Relaxed structures: Zr2TiN3

Films of Zr2TiN3 with (001) faces were cut to different thicknesses. Each has the bulk's composition, and bare surfaces. The in-plane lattice was held at the bulk's, and all atoms relaxed.

Zr2TiN3 (I4/mmm), relaxed in PBE (GPAW):
{"group": "I4/mmm", "cell": {"a": 3.18, "c": 13.478}, "sites": [["N", "2a", 0, 0, 0], ["N", "4e", 0, 0, 0.3355], ["Ti", "2b", 0, 0, 0.5], ["Zr", "4e", 0, 0, 0.1609]]}

The (001) surface of Zr2TiN3 (I4/mmm), 6.8 Å film, relaxed in PBE (GPAW):
6
Lattice="3.1802 0 0 0 3.1802 0 0 0 17.4301" pbc="T T F"
N 0 0 6.428
Zr 1.59 1.59 6.621
Ti 0 0 8.715
N 1.59 1.59 8.715
Zr 1.59 1.59 10.809
N 0 0 11.002

The (001) surface of Zr2TiN3 (I4/mmm), 13.5 Å film, relaxed in PBE (GPAW):
12
Lattice="3.1802 0 0 0 3.1802 0 0 0 24.1872" pbc="T T F"
N 0 0 6.454
Zr 1.59 1.59 6.622
Ti 0 0 8.746
N 1.59 1.59 8.7
Zr 1.59 1.59 10.889
N 0 0 10.965
N 1.59 1.59 13.222
Zr 0 0 13.298
Ti 1.59 1.59 15.441
N 0 0 15.487
Zr 0 0 17.565
N 1.59 1.59 17.733

The (001) surface of Zr2TiN3 (I4/mmm), 20.3 Å film, relaxed in PBE (GPAW):
18
Lattice="3.1802 0 0 0 3.1802 0 0 0 30.9443" pbc="T T F"
N 0 0 6.464
Zr 1.59 1.59 6.628
N 1.59 1.59 8.704
Ti 0 0 8.759
Zr 1.59 1.59 10.894
N 0 0 10.965
N 1.59 1.59 13.24
Zr 0 0 13.303
N 0 0 15.472
Ti 1.59 1.59 15.472
Zr 0 0 17.642
N 1.59 1.59 17.704
N 0 0 19.979
Zr 1.59 1.59 20.051
Ti 0 0 22.185
N 1.59 1.59 22.24
Zr 1.59 1.59 24.316
N 0 0 24.481
